Relaxed structures: PtSn

In PtSn, one Sn atom in 16 was replaced by Fe or Cu. All runs used one cell of 32 atoms, in which the atoms and the lattice relaxed.

Fe substituting for Sn in PtSn (P63/mmc), 1 in 16, spin-polarized, relaxed in PBEsol:
{"group": "P-6m2", "cell": {"a": 8.203, "c": 10.878}, "sites": [["Fe", "1a", 0, 0, 0], ["Pt", "2h", "1/3", "2/3", 0.126], ["Pt", "2h", "1/3", "2/3", 0.3744], ["Pt", "6n", 0.3254, 0.1627, 0.1222], ["Pt", "6n", 0.3338, 0.1669, 0.3745], ["Sn", "1b", 0, 0, 0.5], ["Sn", "2i", "2/3", "1/3", 0.2468], ["Sn", "3j", 0.0012, 0.5006, 0], ["Sn", "3k", 0.0001, 0.5001, 0.5], ["Sn", "6n", 0.1652, 0.3304, 0.2475]]}

Fe substituting for Sn in PtSn (P63/mmc), 1 in 16, spin-polarized, relaxed in r2SCAN:
{"group": "P-6m2", "cell": {"a": 8.235, "c": 10.946}, "sites": [["Fe", "1a", 0, 0, 0], ["Pt", "2h", "1/3", "2/3", 0.1261], ["Pt", "2h", "1/3", "2/3", 0.3743], ["Pt", "6n", 0.3277, 0.1638, 0.1226], ["Pt", "6n", 0.3334, 0.1667, 0.3746], ["Sn", "1b", 0, 0, 0.5], ["Sn", "2i", "2/3", "1/3", 0.2489], ["Sn", "3j", 0.0016, 0.5008, 0], ["Sn", "3k", 0.0005, 0.5003, 0.5], ["Sn", "6n", 0.1651, 0.3301, 0.2471]]}

Cu substituting for Sn in PtSn (P63/mmc), 1 in 16, relaxed in PBEsol:
{"group": "P-6m2", "cell": {"a": 8.191, "c": 10.892}, "sites": [["Cu", "1a", 0, 0, 0], ["Pt", "2h", "1/3", "2/3", 0.1259], ["Pt", "2h", "1/3", "2/3", 0.3745], ["Pt", "6n", 0.3285, 0.1643, 0.1226], ["Pt", "6n", 0.3339, 0.1669, 0.3747], ["Sn", "1b", 0, 0, 0.5], ["Sn", "2i", "2/3", "1/3", 0.2462], ["Sn", "3j", 0.0011, 0.5006, 0], ["Sn", "3k", 0.0006, 0.5003, 0.5], ["Sn", "6n", 0.1651, 0.3301, 0.2468]]}

Cu substituting for Sn in PtSn (P63/mmc), 1 in 16, relaxed in r2SCAN:
{"group": "P-6m2", "cell": {"a": 8.22, "c": 10.961}, "sites": [["Cu", "1a", 0, 0, 0], ["Pt", "2h", "1/3", "2/3", 0.126], ["Pt", "2h", "1/3", "2/3", 0.3744], ["Pt", "6n", 0.33, 0.165, 0.1227], ["Pt", "6n", 0.3335, 0.1668, 0.3747], ["Sn", "1b", 0, 0, 0.5], ["Sn", "2i", "2/3", "1/3", 0.2473], ["Sn", "3j", 0.0015, 0.5007, 0], ["Sn", "3k", 0.0008, 0.5004, 0.5], ["Sn", "6n", 0.1649, 0.3299, 0.2465]]}

Cu substituting for Sn in PtSn (P63/mmc), 1 in 16, relaxed in HSE06:
{"group": "P-6m2", "cell": {"a": 8.203, "c": 10.949}, "sites": [["Cu", "1a", 0, 0, 0], ["Pt", "2h", "1/3", "2/3", 0.1258], ["Pt", "2h", "1/3", "2/3", 0.3744], ["Pt", "6n", 0.3329, 0.1665, 0.1234], ["Pt", "6n", 0.333, 0.1665, 0.3749], ["Sn", "1b", 0, 0, 0.5], ["Sn", "2i", "2/3", "1/3", 0.2493], ["Sn", "3j", 0.0012, 0.5006, 0], ["Sn", "3k", 0.001, 0.5005, 0.5], ["Sn", "6n", 0.1649, 0.3299, 0.2462]]}
